Relaxed structures from a DFT study of F on O's site in ZrO2 (P21/c)

They can include metastable forms and reference structures, such as a clean host or a free molecule. Learned potentials proposed many of the starting structures, and made any amorphous part.

A periodic cell (FO47Zr24, charge +1), relaxed in r2SCAN:
72
Lattice="6.0144 -5.2253 -5.2696 6.0144 5.2253 -5.2696 3.4302 0 10.5104" pbc="T T T"
O 8.536 0.887 -7.099
Zr 10.252 -0.22 -6.803
Zr 7.325 -2.811 -6.353
Zr 7.35 2.413 -6.406
O 9.065 -1.73 -6.084
O 10.934 1.248 -5.371
O 11.405 -1.283 -5.162
O 6.261 3.966 -5.161
O 6.228 -1.259 -5.106
O 8.128 1.762 -4.486
O 8.091 -3.483 -4.45
Zr 9.829 -2.396 -4.166
Zr 9.861 2.854 -4.186
Zr 6.977 0.297 -3.794
Zr 12.054 0.18 -3.733
O 8.636 -0.877 -3.459
O 5.356 1.316 -2.764
O 10.485 1.342 -2.768
O 5.367 -3.809 -2.737
F 5.903 -1.323 -2.487
O 10.965 -1.348 -2.523
O 5.817 3.886 -2.524
O 7.68 -4.383 -1.813
O 2.501 0.878 -1.793
O 7.668 0.875 -1.849
O 12.819 0.86 -1.837
Zr 14.555 -0.226 -1.56
Zr 4.185 -0.155 -1.502
Zr 9.388 -0.225 -1.537
Zr 6.49 2.4 -1.117
Zr 6.536 -2.911 -1.029
O 3.076 -1.727 -0.831
O 8.209 -1.75 -0.815
O 8.231 3.476 -0.842
O 4.899 1.284 -0.121
O 10.056 1.254 -0.138
O 5.409 -1.261 0.07
O 10.543 -1.284 0.108
O 7.259 -3.525 0.818
O 7.243 1.732 0.788
O 12.373 1.725 0.767
Zr 8.991 -2.396 1.108
Zr 8.974 2.826 1.075
Zr 0.901 0.219 1.529
Zr 6.069 0.219 1.508
Zr 11.194 0.203 1.508
O 2.643 -0.869 1.795
O 7.795 -0.881 1.802
O 12.942 -0.867 1.79
O 7.784 4.33 1.806
O 9.654 -3.883 2.499
O 4.487 1.34 2.506
O 9.631 1.344 2.488
O 4.975 -1.35 2.714
O 10.113 -1.336 2.748
O 10.131 3.888 2.708
O 6.81 0.869 3.431
Zr 3.411 -0.229 3.72
Zr 8.534 -0.209 3.726
Zr 5.599 -2.852 4.115
Zr 5.626 2.386 4.151
O 7.35 -1.763 4.4
O 7.358 3.481 4.435
O 9.188 -3.957 5.127
O 4.058 1.255 5.141
O 9.224 1.292 5.107
O 4.553 -1.278 5.356
O 6.387 1.729 6.072
Zr 8.05 -2.441 6.282
Zr 8.111 2.835 6.342
Zr 5.205 0.208 6.765
O 6.997 -0.868 7.084

A periodic cell (FO47Zr24, charge +1), relaxed in r2SCAN:
72
Lattice="6.0144 -5.2253 -5.2696 6.0144 5.2253 -5.2696 3.4302 0 10.5104" pbc="T T T"
O 8.548 0.882 -7.097
Zr 10.264 -0.224 -6.802
Zr 7.336 -2.823 -6.368
Zr 7.35 2.383 -6.389
O 9.077 -1.745 -6.086
O 10.903 1.278 -5.391
O 11.402 -1.269 -5.171
O 6.254 3.953 -5.174
O 6.254 -1.275 -5.143
O 8.084 1.751 -4.454
O 8.086 -3.501 -4.426
Zr 9.822 -2.398 -4.171
Zr 9.796 2.828 -4.159
Zr 12.06 0.21 -3.764
Zr 6.91 0.222 -3.742
O 8.642 -0.87 -3.465
O 10.491 1.337 -2.766
O 5.336 1.362 -2.751
O 5.444 -3.871 -2.73
O 10.97 -1.351 -2.539
O 5.804 -1.312 -2.512
O 5.849 3.904 -2.532
O 12.831 0.865 -1.86
F 7.713 -4.336 -1.791
O 2.503 0.883 -1.817
O 7.672 0.882 -1.826
Zr 14.551 -0.23 -1.578
Zr 4.223 -0.191 -1.534
Zr 9.396 -0.221 -1.55
Zr 6.405 -2.728 -1.056
Zr 6.492 2.404 -1.121
O 8.203 -1.767 -0.856
O 3.058 -1.726 -0.805
O 8.225 3.529 -0.83
O 4.919 1.271 -0.122
O 10.075 1.26 -0.134
O 5.39 -1.275 0.107
O 10.53 -1.284 0.093
O 7.238 -3.507 0.763
O 7.251 1.742 0.792
O 12.417 1.715 0.791
Zr 8.967 -2.404 1.083
Zr 8.98 2.829 1.084
Zr 0.869 0.176 1.451
Zr 6.075 0.239 1.512
Zr 11.207 0.207 1.503
O 7.783 -0.887 1.792
O 12.951 -0.875 1.795
O 7.782 4.34 1.79
O 2.627 -0.852 1.851
O 9.628 -3.88 2.489
O 4.474 1.329 2.51
O 9.638 1.337 2.49
O 4.985 -1.362 2.738
O 10.116 -1.346 2.73
O 10.117 3.873 2.714
O 6.807 0.87 3.425
Zr 3.51 -0.282 3.744
Zr 8.541 -0.224 3.717
Zr 5.651 -2.868 4.15
Zr 5.623 2.397 4.142
O 7.367 -1.749 4.435
O 7.355 3.481 4.424
O 9.196 -3.971 5.118
O 4.048 1.241 5.129
O 9.204 1.265 5.121
O 4.564 -1.289 5.359
O 6.371 1.741 6.061
Zr 8.1 2.823 6.341
Zr 8.113 -2.391 6.354
Zr 5.194 0.22 6.779
O 6.92 -0.878 7.063

A periodic cell (FO95Zr48, charge +1), relaxed in r2SCAN:
144
Lattice="-4.2916 10.4506 -5.2504 -4.2916 -10.4506 -5.2504 -6.8758 0 10.5295" pbc="T T T"
Zr -7.707 0.175 -9.042
O -9.149 1.356 -7.954
O -8.746 -1.323 -7.759
O -6.922 -4.34 -7.057
F -6.886 0.882 -7.008
Zr -10.347 -0.218 -6.759
Zr -8.104 -2.823 -6.345
Zr -8.188 2.499 -6.289
O -6.378 -1.688 -6.054
O -6.385 3.448 -6.094
O -4.54 -9.193 -5.366
O -4.532 -3.957 -5.361
O -4.536 1.245 -5.366
O -4.535 6.492 -5.364
O -9.7 1.279 -5.348
O -9.203 -1.26 -5.127
O -7.359 1.724 -4.459
O -7.352 -3.476 -4.433
O -7.364 6.976 -4.416
Zr -5.625 -7.614 -4.138
Zr -10.781 -2.389 -4.132
Zr -5.628 -2.389 -4.137
Zr -5.629 2.824 -4.144
Zr -5.634 8.049 -4.144
Zr -8.548 -4.998 -3.722
Zr -3.392 -5.001 -3.721
Zr -8.547 0.217 -3.708
Zr -3.384 0.223 -3.716
Zr -3.392 5.442 -3.724
Zr -8.543 5.457 -3.698
O -6.813 -6.089 -3.439
O -11.965 -0.867 -3.419
O -6.813 -0.873 -3.425
O -6.813 4.349 -3.445
O -10.121 -3.875 -2.725
O -4.969 -3.868 -2.729
O -10.122 1.347 -2.718
O -4.966 1.35 -2.734
O -4.962 6.58 -2.732
O -4.505 -6.539 -2.495
O -9.637 -1.339 -2.491
O -4.481 -1.338 -2.507
O -9.634 3.884 -2.496
O -4.482 3.886 -2.506
O -2.645 -4.364 -1.793
O -7.801 -4.341 -1.801
O -12.952 0.869 -1.772
O -7.786 0.881 -1.799
O -2.64 0.873 -1.805
O -7.785 6.1 -1.796
Zr -6.087 -5.417 -1.516
Zr -11.213 -0.214 -1.499
Zr -6.058 -0.217 -1.509
Zr -6.053 5.008 -1.513
Zr -8.982 -2.82 -1.078
Zr -3.825 -2.827 -1.094
Zr -8.972 2.398 -1.083
Zr -3.818 2.401 -1.093
Zr -8.973 7.623 -1.083
O -7.239 -6.96 -0.798
O -12.406 -1.733 -0.781
O -7.244 -1.737 -0.798
O -2.085 -1.749 -0.817
O -7.238 3.489 -0.804
O -2.082 3.485 -0.806
O -7.235 8.714 -0.808
O -5.396 -3.96 -0.095
O -10.557 -3.95 -0.091
O -10.547 1.272 -0.089
O -5.385 1.272 -0.101
O -10.545 6.493 -0.092
O -5.389 6.501 -0.107
O -10.066 -6.49 0.136
O -4.911 -6.495 0.126
O -10.075 -1.264 0.143
O -4.909 -1.267 0.127
O -10.067 3.956 0.136
O -4.909 3.961 0.124
O -8.229 -8.706 0.842
O -13.382 -3.476 0.848
O -8.222 -3.483 0.84
O -8.214 1.746 0.836
O -3.053 1.741 0.83
O -8.22 6.971 0.836
O -13.39 1.731 0.886
Zr -6.512 -7.622 1.133
Zr -11.652 -2.395 1.125
Zr -6.489 -2.39 1.12
Zr -11.645 2.827 1.13
Zr -6.482 2.836 1.117
Zr -9.408 -5.005 1.544
Zr -9.389 0.229 1.535
Zr -4.247 0.22 1.537
Zr -9.4 5.441 1.543
O -7.674 -6.095 1.831
O -7.665 -0.863 1.825
O -2.494 -0.855 1.815
O -12.829 4.356 1.834
O -7.667 4.356 1.826
O -12.827 -0.852 1.88
O -10.977 -3.879 2.537
O -5.828 -3.877 2.535
O -10.989 1.329 2.543
O -5.818 1.347 2.529
O -10.981 6.56 2.536
O -10.499 -6.571 2.77
O -10.472 -1.361 2.771
O -5.337 -1.34 2.756
O -10.499 3.872 2.763
O -5.338 3.886 2.754
O -10.499 9.099 2.762
O -8.65 -4.374 3.471
O -8.659 0.864 3.47
O -3.482 0.885 3.453
O -8.65 6.093 3.465
Zr -6.915 -0.217 3.748
Zr -12.074 5.004 3.75
Zr -6.915 5.008 3.746
Zr -6.913 -5.451 3.754
Zr -12.071 -5.442 3.758
Zr -11.947 -0.279 3.775
Zr -9.839 -8.053 4.181
Zr -9.808 -2.862 4.183
Zr -9.829 2.398 4.176
Zr -4.684 2.397 4.165
Zr -9.833 7.605 4.165
O -8.103 -6.979 4.464
O -8.089 -1.753 4.453
O -8.102 3.484 4.455
O -6.259 1.27 5.157
O -10.928 -6.498 5.407
O -10.899 -1.284 5.393
O -5.77 -1.267 5.386
O -10.946 3.95 5.391
O -10.928 9.179 5.38
O -9.074 -3.491 6.101
O -9.091 1.752 6.1
Zr -7.34 -2.398 6.376
Zr -7.35 2.833 6.379
Zr -5.118 0.218 6.8
O -8.531 -0.871 7.079
O -8.535 4.359 7.087
O -6.691 1.345 7.788
Zr -7.79 -0.221 8.99

A periodic cell (FO47Zr24, charge +1), relaxed in HSE06:
72
Lattice="6.0144 -5.2253 -5.2696 6.0144 5.2253 -5.2696 3.4302 0 10.5104" pbc="T T T"
O 8.556 0.891 -7.108
Zr 10.257 -0.228 -6.803
Zr 7.338 -2.824 -6.369
Zr 7.354 2.381 -6.387
O 9.067 -1.737 -6.074
O 10.914 1.279 -5.4
O 11.396 -1.265 -5.167
O 6.245 3.954 -5.165
O 6.244 -1.276 -5.136
O 8.092 1.744 -4.466
O 8.095 -3.508 -4.438
Zr 9.821 -2.394 -4.177
Zr 9.795 2.827 -4.164
Zr 12.063 0.212 -3.76
Zr 6.913 0.223 -3.741
O 8.634 -0.878 -3.452
O 10.5 1.338 -2.771
O 5.347 1.363 -2.759
O 5.455 -3.871 -2.734
O 10.96 -1.353 -2.533
O 5.794 -1.312 -2.505
O 5.84 3.907 -2.525
O 12.837 0.875 -1.872
F 7.723 -4.328 -1.799
O 2.511 0.891 -1.83
O 7.68 0.891 -1.84
Zr 9.395 -0.222 -1.553
Zr 14.546 -0.229 -1.579
Zr 4.221 -0.191 -1.536
Zr 6.407 -2.726 -1.053
Zr 6.494 2.402 -1.117
O 8.196 -1.758 -0.844
O 3.051 -1.716 -0.792
O 8.218 3.534 -0.818
O 4.929 1.271 -0.128
O 10.086 1.259 -0.141
O 5.383 -1.276 0.113
O 10.52 -1.285 0.1
O 7.243 -3.516 0.749
O 7.259 1.734 0.778
O 12.423 1.706 0.779
Zr 8.962 -2.406 1.081
Zr 8.977 2.829 1.083
Zr 0.874 0.177 1.452
Zr 6.079 0.241 1.514
Zr 11.21 0.208 1.508
O 7.776 -0.896 1.802
O 12.944 -0.885 1.808
O 7.775 4.331 1.805
O 2.62 -0.861 1.864
O 9.637 -3.882 2.481
O 4.482 1.327 2.504
O 9.648 1.336 2.484
O 4.973 -1.362 2.745
O 10.104 -1.345 2.737
O 10.106 3.876 2.721
O 6.814 0.88 3.41
Zr 3.508 -0.287 3.743
Zr 8.536 -0.225 3.714
Zr 5.628 2.396 4.144
Zr 5.657 -2.868 4.154
O 7.36 -1.739 4.449
O 7.347 3.491 4.438
O 9.208 -3.971 5.114
O 4.058 1.24 5.119
O 9.213 1.265 5.113
O 4.552 -1.288 5.363
O 6.378 1.732 6.048
Zr 8.094 2.823 6.338
Zr 8.107 -2.389 6.35
Zr 5.197 0.221 6.779
O 6.911 -0.885 7.077

A periodic cell (FO47Zr24, net moment 1 μB), relaxed in HSE06:
72
Lattice="6.0144 -5.2253 -5.2696 6.0144 5.2253 -5.2696 3.4302 0 10.5104" pbc="T T T"
O 8.56 0.902 -7.108
Zr 10.31 -0.198 -6.795
Zr 7.358 -2.818 -6.377
Zr 7.358 2.375 -6.377
O 9.083 -1.729 -6.076
O 10.764 1.281 -5.316
O 11.404 -1.285 -5.163
O 6.237 3.96 -5.172
O 6.253 -1.275 -5.148
O 8.098 -3.503 -4.451
O 8.055 1.767 -4.446
Zr 9.82 -2.39 -4.183
Zr 9.812 2.823 -4.167
Zr 12.046 0.217 -3.771
Zr 6.909 0.218 -3.735
O 8.637 -0.873 -3.45
O 5.432 -3.887 -2.777
O 5.343 1.365 -2.758
O 10.501 1.341 -2.736
O 10.961 -1.356 -2.535
O 5.782 -1.318 -2.529
O 5.865 3.904 -2.535
O 12.84 0.872 -1.868
F 7.779 -4.315 -1.847
O 2.516 0.89 -1.833
O 7.667 0.878 -1.826
Zr 14.548 -0.225 -1.588
Zr 4.235 -0.207 -1.536
Zr 9.385 -0.238 -1.54
Zr 6.498 2.405 -1.122
Zr 6.385 -2.805 -1.032
O 8.223 -1.76 -0.827
O 3.043 -1.714 -0.796
O 8.228 3.528 -0.821
O 4.929 1.284 -0.137
O 10.085 1.252 -0.123
O 10.548 -1.286 0.105
O 5.363 -1.239 0.118
O 7.227 -3.504 0.784
O 7.26 1.733 0.778
O 12.428 1.702 0.778
Zr 8.958 -2.398 1.065
Zr 8.975 2.829 1.085
Zr 0.883 0.177 1.444
Zr 6.072 0.237 1.501
Zr 11.222 0.207 1.52
O 7.773 -0.893 1.808
O 12.952 -0.889 1.812
O 7.775 4.331 1.799
O 2.62 -0.855 1.861
O 9.643 -3.882 2.472
O 4.491 1.325 2.493
O 9.647 1.336 2.489
O 10.105 -1.343 2.732
O 10.106 3.873 2.72
O 4.981 -1.363 2.75
O 6.814 0.882 3.413
Zr 3.51 -0.29 3.73
Zr 8.532 -0.227 3.712
Zr 5.628 2.396 4.142
Zr 5.653 -2.879 4.16
O 7.359 -1.739 4.449
O 7.349 3.49 4.434
O 9.221 -3.965 5.093
O 4.065 1.235 5.116
O 9.201 1.259 5.113
O 4.552 -1.293 5.366
O 6.381 1.73 6.047
Zr 8.096 2.829 6.34
Zr 8.121 -2.388 6.354
Zr 5.201 0.219 6.781
O 6.901 -0.893 7.076

A periodic cell (FO47Zr24, charge +1), relaxed in DD-RSH-CAM:
72
Lattice="6.0144 -5.2253 -5.2696 6.0144 5.2253 -5.2696 3.4302 0 10.5104" pbc="T T T"
O 8.575 0.92 -7.137
Zr 10.25 -0.232 -6.8
Zr 7.345 -2.827 -6.371
Zr 7.361 2.379 -6.389
O 9.048 -1.71 -6.044
O 10.93 1.282 -5.414
O 11.378 -1.268 -5.153
O 6.226 -1.28 -5.122
O 6.226 3.952 -5.148
O 8.113 -3.537 -4.465
O 8.113 1.715 -4.496
Zr 9.817 -2.39 -4.176
Zr 9.789 2.831 -4.163
Zr 12.072 0.215 -3.763
Zr 6.921 0.226 -3.743
O 8.616 -0.909 -3.422
O 10.519 1.336 -2.786
O 5.365 1.359 -2.774
O 5.475 -3.87 -2.749
O 5.777 -1.311 -2.49
O 10.942 -1.35 -2.518
O 5.821 3.91 -2.512
O 2.531 0.919 -1.86
O 7.699 0.919 -1.871
O 12.857 0.906 -1.902
F 7.743 -4.293 -1.833
Zr 9.39 -0.223 -1.553
Zr 14.538 -0.231 -1.577
Zr 4.215 -0.194 -1.534
Zr 6.41 -2.727 -1.05
Zr 6.501 2.4 -1.119
O 3.031 -1.686 -0.761
O 8.176 -1.726 -0.812
O 8.201 3.56 -0.789
O 10.106 1.261 -0.155
O 4.947 1.273 -0.143
O 5.368 -1.283 0.126
O 10.501 -1.289 0.115
O 7.26 -3.544 0.718
O 7.278 1.704 0.748
O 12.442 1.676 0.75
Zr 8.954 -2.405 1.084
Zr 8.969 2.831 1.084
Zr 0.879 0.177 1.451
Zr 6.086 0.242 1.511
Zr 11.217 0.21 1.507
O 7.757 -0.924 1.831
O 12.924 -0.916 1.839
O 7.756 4.301 1.836
O 2.603 -0.885 1.891
O 9.655 -3.886 2.467
O 4.498 1.323 2.49
O 9.667 1.334 2.47
O 10.087 3.879 2.736
O 4.952 -1.359 2.762
O 10.086 -1.343 2.752
O 6.832 0.909 3.379
Zr 3.495 -0.289 3.748
Zr 8.529 -0.227 3.715
Zr 5.636 2.394 4.143
Zr 5.664 -2.87 4.153
O 7.341 -1.71 4.478
O 7.328 3.52 4.469
O 9.229 -3.97 5.102
O 4.077 1.244 5.104
O 9.232 1.268 5.098
O 4.531 -1.29 5.376
O 6.397 1.702 6.018
Zr 8.099 -2.385 6.35
Zr 8.086 2.825 6.34
Zr 5.203 0.223 6.777
O 6.892 -0.914 7.108

A periodic cell (FO47Zr24, net moment 1 μB), relaxed in DD-RSH-CAM:
72
Lattice="6.0144 -5.2253 -5.2696 6.0144 5.2253 -5.2696 3.4302 0 10.5104" pbc="T T T"
O 8.577 0.927 -7.134
Zr 10.305 -0.197 -6.789
Zr 7.364 -2.82 -6.378
Zr 7.362 2.374 -6.379
O 9.067 -1.702 -6.048
O 10.775 1.286 -5.32
O 11.393 -1.284 -5.152
O 6.22 3.959 -5.155
O 6.236 -1.278 -5.136
O 8.118 -3.53 -4.478
O 8.072 1.74 -4.475
Zr 9.818 -2.386 -4.182
Zr 9.805 2.821 -4.166
Zr 12.055 0.221 -3.771
Zr 6.913 0.218 -3.736
O 8.62 -0.9 -3.424
O 5.444 -3.889 -2.793
O 5.359 1.363 -2.773
O 10.52 1.338 -2.748
O 10.946 -1.355 -2.523
O 5.758 -1.311 -2.523
O 5.846 3.907 -2.521
F 7.8 -4.292 -1.88
O 2.535 0.919 -1.863
O 7.686 0.904 -1.857
O 12.859 0.9 -1.894
Zr 14.542 -0.228 -1.585
Zr 4.228 -0.209 -1.534
Zr 9.383 -0.24 -1.538
Zr 6.503 2.402 -1.125
Zr 6.393 -2.803 -1.036
O 3.022 -1.687 -0.768
O 8.219 -1.733 -0.797
O 8.211 3.55 -0.794
O 4.946 1.286 -0.151
O 10.103 1.253 -0.135
O 10.538 -1.29 0.12
O 5.341 -1.243 0.133
O 7.278 1.706 0.75
O 7.246 -3.53 0.762
O 12.446 1.676 0.75
Zr 8.954 -2.395 1.068
Zr 8.969 2.829 1.087
Zr 0.887 0.178 1.443
Zr 6.076 0.238 1.498
Zr 11.228 0.209 1.517
O 7.756 -0.917 1.835
O 12.934 -0.916 1.843
O 7.757 4.302 1.829
O 2.602 -0.88 1.885
O 9.66 -3.886 2.459
O 4.506 1.321 2.48
O 9.665 1.334 2.476
O 10.09 -1.341 2.747
O 10.087 3.876 2.733
O 4.962 -1.363 2.764
O 6.834 0.909 3.383
Zr 3.499 -0.293 3.732
Zr 8.527 -0.229 3.714
Zr 5.634 2.393 4.139
Zr 5.657 -2.88 4.159
O 7.34 -1.712 4.477
O 7.332 3.516 4.463
O 9.241 -3.965 5.081
O 4.082 1.236 5.1
O 9.217 1.262 5.099
O 4.53 -1.294 5.377
O 6.399 1.702 6.018
Zr 8.088 2.831 6.344
Zr 8.114 -2.383 6.355
Zr 5.206 0.222 6.778
O 6.878 -0.921 7.104
